Relaxed structures: SiO2

In SiO2, a fraction x of the Si atoms was replaced by Ge. Every composition used one cell of 12 atoms with 4 of these sites, and the atoms and the lattice relaxed.

SiGe3O8 (C2), relaxed in PBEsol:
{"group": "C2", "cell": {"a": 7.066, "b": 7.058, "c": 7.091, "beta": 90.05}, "sites": [["Ge", "2b", 0, 0.6822, 0.5], ["Ge", "4c", 0.1813, 0.001, 0.2455], ["O", "4c", 0.0291, 0.8095, 0.2898], ["O", "4c", 0.0396, 0.1956, 0.1891], ["O", "4c", 0.181, 0.4558, 0.9534], ["O", "4c", 0.1974, 0.5366, 0.5417], ["Si", "2a", 0, 0.3206, 0]]}
